Relaxed structures: ZrTa2WC4

In ZrTa2WC4, one W atom in 4 was replaced by Nb or Mo. All runs used one cell of 32 atoms, in which the atoms and the lattice relaxed.

ZrTa2WC4 (Cmmm), relaxed in PBE (VASP):
{"group": "Cmmm", "cell": {"a": 6.358, "b": 9.0, "c": 3.185}, "sites": [["C", "4h", 0.2396, 0.5, 0.5], ["C", "4i", 0, 0.2548, 0], ["Ta", "4f", 0.25, 0.25, 0.5], ["W", "2b", 0, 0.5, 0], ["Zr", "2a", 0, 0, 0]]}

Nb substituting for W in ZrTa2WC4 (Cmmm), 1 in 4, relaxed in PBE (VASP):
{"group": "Fmmm", "cell": {"a": 6.375, "b": 12.746, "c": 18.031}, "sites": [["C", "8i", 0, 0, 0.1224], ["C", "8i", 0, 0, 0.3763], ["C", "16k", 0.25, 0.1302, 0.25], ["C", "16m", 0, 0.2499, 0.1275], ["C", "16o", 0.2472, 0.1206, 0], ["Nb", "4b", 0, 0, 0.5], ["Ta", "32p", 0.25, 0.1252, 0.3749], ["W", "4a", 0, 0, 0], ["W", "8c", 0, 0.25, 0.25], ["Zr", "8h", 0, 0.2493, 0.5], ["Zr", "8i", 0, 0, 0.2497]]}

Mo substituting for W in ZrTa2WC4 (Cmmm), 1 in 4, relaxed in PBE (VASP):
{"group": "Fmmm", "cell": {"a": 6.371, "b": 12.714, "c": 18.0}, "sites": [["C", "8i", 0, 0, 0.1224], ["C", "8i", 0, 0, 0.3766], ["C", "16k", 0.25, 0.1303, 0.25], ["C", "16m", 0, 0.25, 0.1274], ["C", "16o", 0.2473, 0.1203, 0], ["Mo", "4b", 0, 0, 0.5], ["Ta", "32p", 0.2494, 0.1246, 0.3754], ["W", "4a", 0, 0, 0], ["W", "8c", 0, 0.25, 0.25], ["Zr", "8h", 0, 0.2484, 0.5], ["Zr", "8i", 0, 0, 0.2496]]}
